Relaxed structures: Cu2ZnSiTe4

In Cu2ZnSiTe4, one Si atom in 4 was replaced by B or In. All runs used one cell of 32 atoms, in which the atoms and the lattice relaxed.

B substituting for Si in Cu2ZnSiTe4 (I-42m), 1 in 4, relaxed in r2SCAN:
{"group": "I-4m2", "cell": {"a": 8.371, "c": 23.678}, "sites": [["B", "2b", 0, 0, 0.5], ["Cu", "16j", 0.2427, 0.2471, 0.3777], ["Si", "2a", 0, 0, 0], ["Si", "2c", 0, 0.5, 0.25], ["Si", "2d", 0, 0.5, 0.75], ["Te", "8i", 0, 0.2237, 0.4416], ["Te", "8i", 0, 0.2432, 0.9351], ["Te", "8i", 0, 0.2554, 0.6853], ["Te", "8i", 0, 0.2606, 0.183], ["Zn", "4e", 0, 0, 0.2475], ["Zn", "4f", 0, 0.5, 0.0021]]}

B substituting for Si in Cu2ZnSiTe4 (I-42m), 1 in 4, relaxed in PBEsol:
{"group": "I-4m2", "cell": {"a": 8.313, "c": 23.432}, "sites": [["B", "2b", 0, 0, 0.5], ["Cu", "16j", 0.2425, 0.247, 0.3777], ["Si", "2a", 0, 0, 0], ["Si", "2c", 0, 0.5, 0.25], ["Si", "2d", 0, 0.5, 0.75], ["Te", "8i", 0, 0.2235, 0.4415], ["Te", "8i", 0, 0.2446, 0.9345], ["Te", "8i", 0, 0.2539, 0.6848], ["Te", "8i", 0, 0.2597, 0.1821], ["Zn", "4e", 0, 0, 0.2472], ["Zn", "4f", 0, 0.5, 0.0021]]}

In substituting for Si in Cu2ZnSiTe4 (I-42m), 1 in 4, relaxed in r2SCAN:
{"group": "I-4m2", "cell": {"a": 8.479, "c": 24.069}, "sites": [["Cu", "16j", 0.2442, 0.2453, 0.1265], ["In", "2b", 0, 0, 0.5], ["Si", "2a", 0, 0, 0], ["Si", "2c", 0, 0.5, 0.25], ["Si", "2d", 0, 0.5, 0.75], ["Te", "8i", 0, 0.2429, 0.9361], ["Te", "8i", 0, 0.251, 0.1889], ["Te", "8i", 0, 0.2582, 0.4294], ["Te", "8i", 0, 0.2624, 0.6833], ["Zn", "4e", 0, 0, 0.2555], ["Zn", "4f", 0, 0.5, 0.003]]}

In substituting for Si in Cu2ZnSiTe4 (I-42m), 1 in 4, relaxed in PBEsol:
{"group": "I-4m2", "cell": {"a": 8.418, "c": 23.828}, "sites": [["Cu", "16j", 0.2441, 0.2453, 0.1265], ["In", "2b", 0, 0, 0.5], ["Si", "2a", 0, 0, 0], ["Si", "2c", 0, 0.5, 0.25], ["Si", "2d", 0, 0.5, 0.75], ["Te", "8i", 0, 0.244, 0.9354], ["Te", "8i", 0, 0.2495, 0.1884], ["Te", "8i", 0, 0.2592, 0.429], ["Te", "8i", 0, 0.2613, 0.6826], ["Zn", "4e", 0, 0, 0.2558], ["Zn", "4f", 0, 0.5, 0.0024]]}
